Relaxed structures: Zn3SnTe4

In Zn3SnTe4, every Zn atom was replaced by Mg, Ca, Cu or Cd. Each began in the structure of Zn3SnTe4, and the atoms and the lattice relaxed within its symmetry.

Zn3SnTe4 (I-42m), relaxed in r2SCAN (our DFT code):
{"group": "I-42m", "cell": {"a": 6.414, "c": 12.616}, "sites": [["Sn", "2b", 0, 0, 0.5], ["Te", "8i", 0.2217, 0.2217, 0.8626], ["Zn", "2a", 0, 0, 0], ["Zn", "4d", 0, 0.5, 0.25]]}

Zn3SnTe4 (I-42m), relaxed in LDA (GPAW):
{"group": "I-42m", "cell": {"a": 6.256, "c": 12.361}, "sites": [["Sn", "2b", 0, 0, 0.5], ["Te", "8i", 0.2208, 0.2208, 0.8621], ["Zn", "2a", 0, 0, 0], ["Zn", "4d", 0, 0.5, 0.25]]}

Zn3SnTe4 (I-42m), relaxed in B1WC (VASP):
{"group": "I-42m", "cell": {"a": 6.344, "c": 12.511}, "sites": [["Sn", "2b", 0, 0, 0.5], ["Te", "8i", 0.2217, 0.2217, 0.8625], ["Zn", "2a", 0, 0, 0], ["Zn", "4d", 0, 0.5, 0.25]]}

Mg3SnTe4 (I-42m), relaxed in PBEsol (our DFT code):
{"group": "I-42m", "cell": {"a": 6.613, "c": 13.166}, "sites": [["Mg", "2a", 0, 0, 0], ["Mg", "4d", 0, 0.5, 0.25], ["Sn", "2b", 0, 0, 0.5], ["Te", "8i", 0.2312, 0.2312, 0.8667]]}

Mg3SnTe4 (I-42m), relaxed in B1WC (VASP):
{"group": "I-42m", "cell": {"a": 6.597, "c": 13.124}, "sites": [["Mg", "2a", 0, 0, 0], ["Mg", "4d", 0, 0.5, 0.25], ["Sn", "2b", 0, 0, 0.5], ["Te", "8i", 0.2309, 0.2309, 0.8665]]}

Mg3SnTe4 (I-42m), relaxed in HSE06 (our DFT code):
{"group": "I-42m", "cell": {"a": 6.654, "c": 13.23}, "sites": [["Mg", "2a", 0, 0, 0], ["Mg", "4d", 0, 0.5, 0.25], ["Sn", "2b", 0, 0, 0.5], ["Te", "8i", 0.2304, 0.2304, 0.8663]]}

Mg3SnTe4 (I-42m), relaxed in LDA (CP2K):
{"group": "I-42m", "cell": {"a": 6.588, "c": 13.128}, "sites": [["Mg", "2a", 0, 0, 0], ["Mg", "4d", 0, 0.5, 0.25], ["Sn", "2b", 0, 0, 0.5], ["Te", "8i", 0.2324, 0.2324, 0.8674]]}

Ca3SnTe4 (I-42m), relaxed in PBEsol (our DFT code):
{"group": "I-42m", "cell": {"a": 7.011, "c": 14.084}, "sites": [["Ca", "2a", 0, 0, 0], ["Ca", "4d", 0, 0.5, 0.25], ["Sn", "2b", 0, 0, 0.5], ["Te", "8i", 0.2486, 0.2486, 0.8744]]}

Ca3SnTe4 (I-42m), relaxed in B1WC (VASP):
{"group": "I-42m", "cell": {"a": 7.019, "c": 14.119}, "sites": [["Ca", "2a", 0, 0, 0], ["Ca", "4d", 0, 0.5, 0.25], ["Sn", "2b", 0, 0, 0.5], ["Te", "8i", 0.249, 0.249, 0.8746]]}

Ca3SnTe4 (I-42m), relaxed in HSE06 (our DFT code):
{"group": "I-42m", "cell": {"a": 7.103, "c": 14.25}, "sites": [["Ca", "2a", 0, 0, 0], ["Ca", "4d", 0, 0.5, 0.25], ["Sn", "2b", 0, 0, 0.5], ["Te", "8i", 0.2483, 0.2483, 0.8743]]}

Ca3SnTe4 (I-42m), relaxed in LDA (CP2K):
{"group": "I-42m", "cell": {"a": 6.928, "c": 13.954}, "sites": [["Ca", "2a", 0, 0, 0], ["Ca", "4d", 0, 0.5, 0.25], ["Sn", "2b", 0, 0, 0.5], ["Te", "8i", 0.2483, 0.2483, 0.8743]]}

Cu3SnTe4 (I-42m), relaxed in PBEsol (our DFT code):
{"group": "I-42m", "cell": {"a": 5.986, "c": 12.002}, "sites": [["Cu", "2a", 0, 0, 0], ["Cu", "4d", 0, 0.5, 0.25], ["Sn", "2b", 0, 0, 0.5], ["Te", "8i", 0.2299, 0.2299, 0.865]]}

Cu3SnTe4 (I-42m), relaxed in HSE06 (our DFT code):
{"group": "I-42m", "cell": {"a": 6.047, "c": 12.185}, "sites": [["Cu", "2a", 0, 0, 0], ["Cu", "4d", 0, 0.5, 0.25], ["Sn", "2b", 0, 0, 0.5], ["Te", "8i", 0.235, 0.235, 0.8674]]}

Cu3SnTe4 (I-42m), relaxed in LDA (CP2K):
{"group": "I-42m", "cell": {"a": 5.968, "c": 11.958}, "sites": [["Cu", "2a", 0, 0, 0], ["Cu", "4d", 0, 0.5, 0.25], ["Sn", "2b", 0, 0, 0.5], ["Te", "8i", 0.2317, 0.2317, 0.8657]]}

Cd3SnTe4 (I-42m), relaxed in B1WC (VASP):
{"group": "I-42m", "cell": {"a": 6.642, "c": 13.249}, "sites": [["Cd", "2a", 0, 0, 0], ["Cd", "4d", 0, 0.5, 0.25], ["Sn", "2b", 0, 0, 0.5], ["Te", "8i", 0.2336, 0.2336, 0.8677]]}

Cd3SnTe4 (I-42m), relaxed in HSE06 (our DFT code):
{"group": "I-42m", "cell": {"a": 6.733, "c": 13.422}, "sites": [["Cd", "2a", 0, 0, 0], ["Cd", "4d", 0, 0.5, 0.25], ["Sn", "2b", 0, 0, 0.5], ["Te", "8i", 0.2341, 0.2341, 0.8679]]}

Cd3SnTe4 (I-42m), held on the lattice of Zn3SnTe4, relaxed in r2SCAN (our DFT code):
{"group": "I-42m", "cell": {"a": 6.414, "c": 12.618}, "sites": [["Cd", "2a", 0, 0, 0], ["Cd", "4d", 0, 0.5, 0.25], ["Sn", "2b", 0, 0, 0.5], ["Te", "8i", 0.2336, 0.2336, 0.8676]]}

Cd3SnTe4 (I-42m), held on the lattice of Zn3SnTe4, relaxed in PBEsol (our DFT code):
{"group": "I-42m", "cell": {"a": 6.348, "c": 12.54}, "sites": [["Cd", "2a", 0, 0, 0], ["Cd", "4d", 0, 0.5, 0.25], ["Sn", "2b", 0, 0, 0.5], ["Te", "8i", 0.2335, 0.2335, 0.8675]]}

Cd3SnTe4 (I-42m), held on the lattice of Zn3SnTe4, relaxed in B1WC (VASP):
{"group": "I-42m", "cell": {"a": 6.345, "c": 12.512}, "sites": [["Cd", "2a", 0, 0, 0], ["Cd", "4d", 0, 0.5, 0.25], ["Sn", "2b", 0, 0, 0.5], ["Te", "8i", 0.2335, 0.2335, 0.8675]]}

Cd3SnTe4 (I-42m), held on the lattice of Zn3SnTe4, relaxed in HSE06 (our DFT code):
{"group": "I-42m", "cell": {"a": 6.432, "c": 12.705}, "sites": [["Cd", "2a", 0, 0, 0], ["Cd", "4d", 0, 0.5, 0.25], ["Sn", "2b", 0, 0, 0.5], ["Te", "8i", 0.2336, 0.2336, 0.8676]]}

Cd3SnTe4 (I-42m), held on the lattice of Zn3SnTe4, relaxed in LDA (CP2K):
{"group": "I-42m", "cell": {"a": 6.301, "c": 12.453}, "sites": [["Cd", "2a", 0, 0, 0], ["Cd", "4d", 0, 0.5, 0.25], ["Sn", "2b", 0, 0, 0.5], ["Te", "8i", 0.2348, 0.2348, 0.8681]]}
